Relaxed structures: Cu2HgSnS4

In Cu2HgSnS4, one Hg atom in 4 was replaced by Co, Ni or Ge. All runs used one cell of 32 atoms, in which the atoms and the lattice relaxed.

Co substituting for Hg in Cu2HgSnS4 (I-42m), 1 in 4, spin-polarized, relaxed in r2SCAN:
{"group": "I-4m2", "cell": {"a": 7.817, "c": 21.802}, "sites": [["Co", "2a", 0, 0, 0], ["Cu", "16j", 0.2428, 0.2463, 0.1226], ["Hg", "2b", 0, 0, 0.5], ["Hg", "2c", 0, 0.5, 0.25], ["Hg", "2d", 0, 0.5, 0.75], ["S", "8i", 0, 0.237, 0.8192], ["S", "8i", 0, 0.2388, 0.0633], ["S", "8i", 0, 0.2451, 0.3237], ["S", "8i", 0, 0.2604, 0.5711], ["Sn", "4e", 0, 0, 0.2535], ["Sn", "4f", 0, 0.5, 0.5001]]}

Co substituting for Hg in Cu2HgSnS4 (I-42m), 1 in 4, spin-polarized, relaxed in PBEsol:
{"group": "I-4m2", "cell": {"a": 7.746, "c": 21.592}, "sites": [["Co", "2a", 0, 0, 0], ["Cu", "16j", 0.2417, 0.2453, 0.122], ["Hg", "2b", 0, 0, 0.5], ["Hg", "2c", 0, 0.5, 0.25], ["Hg", "2d", 0, 0.5, 0.75], ["S", "8i", 0, 0.2293, 0.0631], ["S", "8i", 0, 0.2386, 0.8199], ["S", "8i", 0, 0.2492, 0.3256], ["S", "8i", 0, 0.2591, 0.5718], ["Sn", "4e", 0, 0, 0.2545], ["Sn", "4f", 0, 0.5, 0.0013]]}

Co substituting for Hg in Cu2HgSnS4 (I-42m), 1 in 4, spin-polarized, relaxed in r2SCAN+rVV10:
{"group": "I-4m2", "cell": {"a": 7.783, "c": 21.688}, "sites": [["Co", "2a", 0, 0, 0], ["Cu", "16j", 0.2425, 0.2461, 0.1225], ["Hg", "2b", 0, 0, 0.5], ["Hg", "2c", 0, 0.5, 0.25], ["Hg", "2d", 0, 0.5, 0.75], ["S", "8i", 0, 0.2371, 0.8193], ["S", "8i", 0, 0.2381, 0.0634], ["S", "8i", 0, 0.2458, 0.324], ["S", "8i", 0, 0.2602, 0.5714], ["Sn", "4e", 0, 0, 0.2538], ["Sn", "4f", 0, 0.5, 0]]}

Co substituting for Hg in Cu2HgSnS4 (I-42m), 1 in 4, spin-polarized, relaxed in HSE06:
{"group": "I-4m2", "cell": {"a": 7.865, "c": 21.925}, "sites": [["Co", "2a", 0, 0, 0], ["Cu", "16j", 0.244, 0.2471, 0.1232], ["Hg", "2b", 0, 0, 0.5], ["Hg", "2c", 0, 0.5, 0.25], ["Hg", "2d", 0, 0.5, 0.75], ["S", "8i", 0, 0.2369, 0.8177], ["S", "8i", 0, 0.2426, 0.3208], ["S", "8i", 0, 0.2455, 0.0627], ["S", "8i", 0, 0.2603, 0.5695], ["Sn", "4e", 0, 0, 0.2526], ["Sn", "4f", 0, 0.5, 0.5008]]}

Co substituting for Hg in Cu2HgSnS4 (I-42m), 1 in 4, spin-polarized, relaxed in HISS:
{"group": "I-4m2", "cell": {"a": 7.832, "c": 21.845}, "sites": [["Co", "2a", 0, 0, 0], ["Cu", "16j", 0.2445, 0.2474, 0.1234], ["Hg", "2b", 0, 0, 0.5], ["Hg", "2c", 0, 0.5, 0.25], ["Hg", "2d", 0, 0.5, 0.75], ["S", "8i", 0, 0.2366, 0.817], ["S", "8i", 0, 0.2417, 0.3198], ["S", "8i", 0, 0.2475, 0.0625], ["S", "8i", 0, 0.2607, 0.5687], ["Sn", "4e", 0, 0, 0.2523], ["Sn", "4f", 0, 0.5, 0.5008]]}

Ni substituting for Hg in Cu2HgSnS4 (I-42m), 1 in 4, spin-polarized, relaxed in r2SCAN:
{"group": "I-4m2", "cell": {"a": 7.829, "c": 21.645}, "sites": [["Cu", "16j", 0.24, 0.246, 0.1216], ["Hg", "2b", 0, 0, 0.5], ["Hg", "2c", 0, 0.5, 0.25], ["Hg", "2d", 0, 0.5, 0.75], ["Ni", "2a", 0, 0, 0], ["S", "8i", 0, 0.2354, 0.0614], ["S", "8i", 0, 0.2364, 0.8194], ["S", "8i", 0, 0.2461, 0.3244], ["S", "8i", 0, 0.2609, 0.5712], ["Sn", "4e", 0, 0, 0.2541], ["Sn", "4f", 0, 0.5, 0.0007]]}

Ni substituting for Hg in Cu2HgSnS4 (I-42m), 1 in 4, spin-polarized, relaxed in PBEsol (doubtful):
{"group": "I-4m2", "cell": {"a": 7.744, "c": 21.549}, "sites": [["Cu", "16j", 0.2393, 0.2453, 0.1214], ["Hg", "2b", 0, 0, 0.5], ["Hg", "2c", 0, 0.5, 0.25], ["Hg", "2d", 0, 0.5, 0.75], ["Ni", "2a", 0, 0, 0], ["S", "8i", 0, 0.2278, 0.0615], ["S", "8i", 0, 0.2387, 0.8203], ["S", "8i", 0, 0.2496, 0.326], ["S", "8i", 0, 0.2595, 0.5716], ["Sn", "4e", 0, 0, 0.2546], ["Sn", "4f", 0, 0.5, 0.002]]}

Ni substituting for Hg in Cu2HgSnS4 (I-42m), 1 in 4, spin-polarized, relaxed in r2SCAN+rVV10:
{"group": "I-4m2", "cell": {"a": 7.794, "c": 21.536}, "sites": [["Cu", "16j", 0.2398, 0.2459, 0.1217], ["Hg", "2b", 0, 0, 0.5], ["Hg", "2c", 0, 0.5, 0.25], ["Hg", "2d", 0, 0.5, 0.75], ["Ni", "2a", 0, 0, 0], ["S", "8i", 0, 0.2346, 0.0614], ["S", "8i", 0, 0.2366, 0.8195], ["S", "8i", 0, 0.2467, 0.3247], ["S", "8i", 0, 0.2606, 0.5714], ["Sn", "4e", 0, 0, 0.2543], ["Sn", "4f", 0, 0.5, 0.0008]]}

Ge substituting for Hg in Cu2HgSnS4 (I-42m), 1 in 4, relaxed in r2SCAN:
{"group": "I-4m2", "cell": {"a": 7.935, "c": 21.759}, "sites": [["Cu", "16j", 0.2489, 0.2504, 0.8752], ["Ge", "2a", 0, 0, 0], ["Hg", "2b", 0, 0, 0.5], ["Hg", "2c", 0, 0.5, 0.25], ["Hg", "2d", 0, 0.5, 0.75], ["S", "8i", 0, 0.2394, 0.3205], ["S", "8i", 0, 0.24, 0.8205], ["S", "8i", 0, 0.2605, 0.5703], ["S", "8i", 0, 0.2635, 0.0718], ["Sn", "4e", 0, 0, 0.25], ["Sn", "4f", 0, 0.5, 0.0004]]}

Ge substituting for Hg in Cu2HgSnS4 (I-42m), 1 in 4, relaxed in PBEsol:
{"group": "I-4m2", "cell": {"a": 7.856, "c": 21.675}, "sites": [["Cu", "16j", 0.2488, 0.2503, 0.8752], ["Ge", "2a", 0, 0, 0], ["Hg", "2b", 0, 0, 0.5], ["Hg", "2c", 0, 0.5, 0.25], ["Hg", "2d", 0, 0.5, 0.75], ["S", "8i", 0, 0.2422, 0.3215], ["S", "8i", 0, 0.2422, 0.8213], ["S", "8i", 0, 0.2577, 0.5713], ["S", "8i", 0, 0.2612, 0.0725], ["Sn", "4e", 0, 0, 0.2502], ["Sn", "4f", 0, 0.5, 0.5]]}

Ge substituting for Hg in Cu2HgSnS4 (I-42m), 1 in 4, relaxed in r2SCAN+rVV10:
{"group": "I-4m2", "cell": {"a": 7.902, "c": 21.638}, "sites": [["Cu", "16j", 0.2489, 0.2505, 0.8752], ["Ge", "2a", 0, 0, 0], ["Hg", "2b", 0, 0, 0.5], ["Hg", "2c", 0, 0.5, 0.25], ["Hg", "2d", 0, 0.5, 0.75], ["S", "8i", 0, 0.2398, 0.3207], ["S", "8i", 0, 0.2404, 0.8207], ["S", "8i", 0, 0.2601, 0.5705], ["S", "8i", 0, 0.2631, 0.072], ["Sn", "4e", 0, 0, 0.2501], ["Sn", "4f", 0, 0.5, 0.0005]]}

Ge substituting for Hg in Cu2HgSnS4 (I-42m), 1 in 4, relaxed in HSE06:
{"group": "I-4m2", "cell": {"a": 7.983, "c": 21.802}, "sites": [["Cu", "16j", 0.2491, 0.2508, 0.6249], ["Ge", "2a", 0, 0, 0], ["Hg", "2b", 0, 0, 0.5], ["Hg", "2c", 0, 0.5, 0.25], ["Hg", "2d", 0, 0.5, 0.75], ["S", "8i", 0, 0.2383, 0.3185], ["S", "8i", 0, 0.2392, 0.8187], ["S", "8i", 0, 0.2617, 0.5683], ["S", "8i", 0, 0.265, 0.0702], ["Sn", "4e", 0, 0, 0.2498], ["Sn", "4f", 0, 0.5, 0.0008]]}

Ge substituting for Hg in Cu2HgSnS4 (I-42m), 1 in 4, relaxed in HISS:
{"group": "I-4m2", "cell": {"a": 7.948, "c": 21.71}, "sites": [["Cu", "16j", 0.2489, 0.2506, 0.625], ["Ge", "2a", 0, 0, 0], ["Hg", "2b", 0, 0, 0.5], ["Hg", "2c", 0, 0.5, 0.25], ["Hg", "2d", 0, 0.5, 0.75], ["S", "8i", 0, 0.2377, 0.3176], ["S", "8i", 0, 0.2388, 0.818], ["S", "8i", 0, 0.2622, 0.5675], ["S", "8i", 0, 0.266, 0.0696], ["Sn", "4e", 0, 0, 0.2497], ["Sn", "4f", 0, 0.5, 0.0008]]}
